Relaxed structures: NbW2Mo3

Films of NbW2Mo3 with (100) faces were cut to different thicknesses. Each has the bulk's composition, and bare surfaces. Indices refer to the conventional cell of the ordered crystal (C2/m). The in-plane lattice was held at the bulk's, and all atoms relaxed.

NbW2Mo3 (C2/m), relaxed in r2SCAN:
{"group": "C2/m", "cell": {"a": 10.074, "b": 3.176, "c": 6.364, "beta": 108.7}, "sites": [["Mo", "2a", 0, 0, 0], ["Mo", "4i", 0.1685, 0.5, 0.8367], ["Nb", "2c", 0, 0, 0.5], ["W", "4i", 0.1681, 0.5, 0.3306]]}

NbW2Mo3 (C2/m), relaxed in PBEsol:
{"group": "C2/m", "cell": {"a": 10.007, "b": 3.156, "c": 6.323, "beta": 108.66}, "sites": [["Mo", "2a", 0, 0, 0], ["Mo", "4i", 0.1684, 0.5, 0.8364], ["Nb", "2c", 0, 0, 0.5], ["W", "4i", 0.1678, 0.5, 0.3307]]}

The (100) surface of NbW2Mo3 (C2/m), 4.7 Å film, relaxed in r2SCAN:
6
Lattice="3.1756 0 0 0 6.3637 0 0 0 16.1929" pbc="T T F"
W 0 3.328 6.642
Mo 0 6.109 6.622
Nb 1.588 1.571 8.096
Mo 1.588 4.753 8.096
Mo 0 3.397 9.571
W 0 6.178 9.551

The (100) surface of NbW2Mo3 (C2/m), 4.7 Å film, relaxed in PBEsol:
6
Lattice="3.1565 0 0 0 6.3232 0 0 0 16.1929" pbc="T T F"
W 0 3.289 6.644
Mo 0 6.119 6.641
Nb 1.578 1.561 8.096
Mo 1.578 4.723 8.096
W 0 6.156 9.549
Mo 0 3.326 9.552

The (100) surface of NbW2Mo3 (C2/m), 9.5 Å film, relaxed in r2SCAN:
12
Lattice="3.1756 0 0 0 6.3637 0 0 0 20.9334" pbc="T T F"
W 0 3.429 6.585
Mo 0 5.993 6.599
Nb 1.588 1.566 7.973
Mo 1.588 4.739 8.186
Mo 0 3.149 9.673
W 0 6.344 9.704
W 1.588 1.551 11.229
Mo 1.588 4.746 11.26
Mo 0 3.156 12.747
Nb 0 6.329 12.961
Mo 1.588 1.902 14.335
W 1.588 4.465 14.348

The (100) surface of NbW2Mo3 (C2/m), 9.5 Å film, relaxed in PBEsol:
12
Lattice="3.1565 0 0 0 6.3232 0 0 0 20.9334" pbc="T T F"
W 0 3.392 6.61
Mo 0 5.975 6.628
Nb 1.578 1.553 7.987
Mo 1.578 4.708 8.203
Mo 0 3.125 9.673
W 0 6.303 9.703
W 1.578 1.542 11.23
Mo 1.578 4.72 11.261
Mo 0 3.137 12.731
Nb 0 6.292 12.947
Mo 1.578 1.87 14.305
W 1.578 4.452 14.324

The (100) surface of NbW2Mo3 (C2/m), 14.2 Å film, relaxed in r2SCAN:
18
Lattice="3.1756 0 0 0 6.3637 0 0 0 25.6738" pbc="T T F"
W 0 3.416 6.575
Mo 0 5.974 6.559
Nb 1.588 1.561 7.943
Mo 1.588 4.736 8.169
Mo 0 3.148 9.675
W 0 6.346 9.669
W 1.588 1.579 11.214
Mo 1.588 4.721 11.258
Mo 0 3.142 12.837
Nb 0 6.324 12.837
Mo 1.588 1.563 14.416
W 1.588 4.705 14.46
Mo 0 3.136 15.999
W 0 6.302 16.004
Mo 1.588 1.548 17.505
Nb 1.588 4.723 17.731
Mo 0 0.31 19.115
W 0 2.868 19.099

The (100) surface of NbW2Mo3 (C2/m), 14.2 Å film, relaxed in PBEsol:
18
Lattice="3.1565 0 0 0 6.3232 0 0 0 25.6738" pbc="T T F"
W 0 3.385 6.612
Mo 0 5.959 6.603
Nb 1.578 1.551 7.972
Mo 1.578 4.707 8.201
Mo 0 3.126 9.691
W 0 6.306 9.686
W 1.578 1.568 11.229
Mo 1.578 4.693 11.271
Mo 0 3.122 12.837
Nb 0 6.284 12.837
Mo 1.578 1.551 14.403
W 1.578 4.676 14.445
Mo 0 3.118 15.983
W 0 6.261 15.988
Mo 1.578 1.537 17.472
Nb 1.578 4.693 17.702
Mo 0 0.285 19.071
W 0 2.859 19.061

The (100) surface of NbW2Mo3 (C2/m), 19.0 Å film, relaxed in r2SCAN:
24
Lattice="3.1756 0 0 0 6.3637 0 0 0 30.4142" pbc="T T F"
W 0 3.41 6.566
Mo 0 5.98 6.554
Nb 1.588 1.57 7.936
Mo 1.588 4.743 8.15
Mo 0 3.154 9.663
W 0 6.351 9.655
W 1.588 1.583 11.201
Mo 1.588 4.726 11.235
Mo 0 3.146 12.821
Nb 0 6.329 12.817
Mo 1.588 1.561 14.426
W 1.588 4.703 14.43
Mo 0 3.112 15.989
W 0 6.333 15.985
Mo 1.588 1.527 17.593
Nb 1.588 4.708 17.597
W 0 3.09 19.213
Mo 0 6.311 19.179
Mo 1.588 1.519 20.751
W 1.588 4.685 20.759
Mo 0 6.293 22.264
Nb 0 3.103 22.479
W 1.588 1.263 23.849
Mo 1.588 5.057 23.86

The (100) surface of NbW2Mo3 (C2/m), 19.0 Å film, relaxed in PBEsol:
24
Lattice="3.1565 0 0 0 6.3232 0 0 0 30.4142" pbc="T T F"
W 0 3.377 6.621
Mo 0 5.967 6.615
Nb 1.578 1.557 7.98
Mo 1.578 4.712 8.195
Mo 0 3.131 9.693
W 0 6.31 9.687
W 1.578 1.57 11.231
Mo 1.578 4.696 11.263
Mo 0 3.125 12.834
Nb 0 6.288 12.832
Mo 1.578 1.549 14.43
W 1.578 4.675 14.432
Mo 0 3.094 15.985
W 0 6.292 15.982
Mo 1.578 1.519 17.58
Nb 1.578 4.679 17.582
W 0 3.073 19.183
Mo 0 6.271 19.151
Mo 1.578 1.512 20.721
W 1.578 4.657 20.727
Mo 0 6.254 22.219
Nb 0 3.086 22.434
W 1.578 1.266 23.794
Mo 1.578 5 23.8
